Relaxed structures: AgAlSe2

A uniaxial stress strained AgAlSe2 along [1-100]. Positive strain is tensile. Indices refer to the conventional cell of the ordered crystal (P3m1). The atoms and the rest of the lattice relaxed, so that the only stress is the imposed one.

AgAlSe2 (P3m1), +0.5% uniaxial strain along [1-100], relaxed in HSE06 (VASP):
{"group": "Cm", "cell": {"a": 6.476, "b": 3.714, "c": 7.138, "beta": 90.08}, "sites": [["Ag", "2a", 0.0031, 0, 0.0005], ["Al", "2a", 0.1662, 0.5, 0.5411], ["Se", "2a", 0.3318, 0, 0.749], ["Se", "2a", 0.4989, 0.5, 0.358]]}

AgAlSe2 (P3m1), +0.5% uniaxial strain along [1-100], relaxed in PBEsol (VASP):
{"group": "Cm", "cell": {"a": 6.445, "b": 3.696, "c": 7.031, "beta": 90.09}, "sites": [["Ag", "2a", 0.0023, 0, 0.9975], ["Al", "2a", 0.1663, 0.5, 0.5412], ["Se", "2a", 0.3325, 0, 0.7557], ["Se", "2a", 0.4989, 0.5, 0.3542]]}

AgAlSe2 (P3m1), +0.5% uniaxial strain along [1-100], relaxed in r2SCAN (VASP):
{"group": "Cm", "cell": {"a": 6.476, "b": 3.713, "c": 7.126, "beta": 90.1}, "sites": [["Ag", "2a", 0.0027, 0, 0.0005], ["Al", "2a", 0.1663, 0.5, 0.5408], ["Se", "2a", 0.3321, 0, 0.7506], ["Se", "2a", 0.499, 0.5, 0.3566]]}

AgAlSe2 (P3m1), +1% uniaxial strain along [1-100], relaxed in HSE06 (VASP):
{"group": "Cm", "cell": {"a": 6.508, "b": 3.707, "c": 7.131, "beta": 90.17}, "sites": [["Ag", "2a", 0.006, 0, 0.0003], ["Al", "2a", 0.1659, 0.5, 0.5411], ["Se", "2a", 0.3301, 0, 0.749], ["Se", "2a", 0.498, 0.5, 0.3581]]}

AgAlSe2 (P3m1), +1% uniaxial strain along [1-100], relaxed in PBEsol (VASP):
{"group": "Cm", "cell": {"a": 6.478, "b": 3.691, "c": 7.024, "beta": 90.17}, "sites": [["Ag", "2a", 0.0045, 0, 0.9972], ["Al", "2a", 0.166, 0.5, 0.5411], ["Se", "2a", 0.3315, 0, 0.7559], ["Se", "2a", 0.498, 0.5, 0.3543]]}

AgAlSe2 (P3m1), +1% uniaxial strain along [1-100], relaxed in r2SCAN (VASP):
{"group": "Cm", "cell": {"a": 6.508, "b": 3.706, "c": 7.12, "beta": 90.22}, "sites": [["Ag", "2a", 0.0054, 0, 0.0003], ["Al", "2a", 0.166, 0.5, 0.5407], ["Se", "2a", 0.3307, 0, 0.7507], ["Se", "2a", 0.4979, 0.5, 0.3568]]}

AgAlSe2 (P3m1), +1.5% uniaxial strain along [1-100], relaxed in HSE06 (VASP):
{"group": "Cm", "cell": {"a": 6.54, "b": 3.7, "c": 7.125, "beta": 90.26}, "sites": [["Ag", "2a", 0.0087, 0, 0.0002], ["Al", "2a", 0.1657, 0.5, 0.541], ["Se", "2a", 0.3285, 0, 0.7491], ["Se", "2a", 0.4971, 0.5, 0.3582]]}

AgAlSe2 (P3m1), +1.5% uniaxial strain along [1-100], relaxed in r2SCAN (VASP):
{"group": "Cm", "cell": {"a": 6.54, "b": 3.7, "c": 7.112, "beta": 90.33}, "sites": [["Ag", "2a", 0.0081, 0, 0.0001], ["Al", "2a", 0.1658, 0.5, 0.5407], ["Se", "2a", 0.3292, 0, 0.7509], ["Se", "2a", 0.4969, 0.5, 0.3568]]}

AgAlSe2 (P3m1), +1.5% uniaxial strain along [1-100], other dimensions held, relaxed in HSE06 (VASP):
{"group": "Cm", "cell": {"a": 6.54, "b": 3.72, "c": 7.144, "beta": 90.0}, "sites": [["Ag", "2a", 0.006, 0, 0.0002], ["Al", "2a", 0.1662, 0.5, 0.541], ["Se", "2a", 0.3292, 0, 0.7487], ["Se", "2a", 0.4986, 0.5, 0.3586]]}

AgAlSe2 (P3m1), +1.5% uniaxial strain along [1-100], other dimensions held, relaxed in PBEsol (VASP):
{"group": "Cm", "cell": {"a": 6.51, "b": 3.703, "c": 7.039, "beta": 90.0}, "sites": [["Ag", "2a", 0.0038, 0, 0.997], ["Al", "2a", 0.1664, 0.5, 0.5411], ["Se", "2a", 0.331, 0, 0.7557], ["Se", "2a", 0.4988, 0.5, 0.3547]]}

AgAlSe2 (P3m1), +1.5% uniaxial strain along [1-100], other dimensions held, relaxed in r2SCAN (VASP):
{"group": "Cm", "cell": {"a": 6.54, "b": 3.72, "c": 7.133, "beta": 90.0}, "sites": [["Ag", "2a", 0.005, 0, 0.0002], ["Al", "2a", 0.1664, 0.5, 0.5407], ["Se", "2a", 0.3298, 0, 0.7505], ["Se", "2a", 0.4988, 0.5, 0.3571]]}
